Crystal record: TlPtSbO6 (P312)

This crystal was derived from TlPtAsO6 (P312) by replacing As by Sb.

The geometry is from r2SCAN (VASP, 520 eV cutoff) under symmetry constraints. Single-point runs followed with the hybrid HSE06 (VASP). Values from PBEsol (VASP) and the machine-learned potential MACE-MPA-0 follow a separate relaxation.

Computing times, on virtual CPUs of a shared Intel Xeon server
Method | k-points | One run
r2SCAN (VASP) | 8×8×7 | not given
r2SCAN (GPAW) | 8×8×7 | 2.9 min on 8 CPUs
PBEsol (VASP) | 8×8×7 | not given
TPSS (VASP) | 8×8×7 | not given
TM (VASP) | 8×8×7 | not given
HSE06 (VASP) | 8×8×8 | not given
MACE-MPA-0 | n/a | under 1 s on 1 CPU
One run is the wall time to compute the 9-atom cell from scratch, at fixed geometry with those k-points, plus any analysis of its bands, orbitals and charges, which differs between methods. HSE06 (VASP) takes its exact exchange from every second k-point along each axis.

Spin-orbit coupling is left out of the properties listed below, though the crystal holds Pt, Sb and Tl. The density of states is a broadened average over interpolated bands, and can be 20% or more from the value at the Fermi level itself.

The crystal is trigonal (P312). Its primitive cell in extended XYZ format, in Å:
9
Lattice="5.2656 0 0 -2.6328 4.5601 0 0 0 4.7194" pbc="T T T"
O 1.897 0.009 1.282
O 4.309 1.638 1.282
O 1.692 2.912 1.282
O 3.573 2.912 3.438
O 3.368 0.009 3.438
O 0.957 1.638 3.438
Sb 2.633 1.52 2.36
Pt 0 3.04 2.36
Tl 0 0 0

Band gap (eV): r2SCAN gives 0.49, HSE06 gives 1.66, PBEsol gives 0.00
Formation energy (eV/atom): r2SCAN gives −1.091, PBEsol gives −1.022, MACE-MPA-0 gives −1.065
Volume per atom (Å³): r2SCAN gives 12.59, PBEsol gives 12.61, MACE-MPA-0 gives 13.25
Bulk modulus (GPa): MACE-MPA-0 gives 92
Density of states at E_F (states/eV per atom): PBEsol gives 0.15

In r2SCAN the gap is indirect; the valence edge is mainly O p and Pt d; the conduction edge is mainly Tl s and O s. In GPAW, r2SCAN gives a band gap of 0.58 eV.

At 0 K, MACE-MPA-0 finds no imaginary vibration in a supercell of 72 atoms.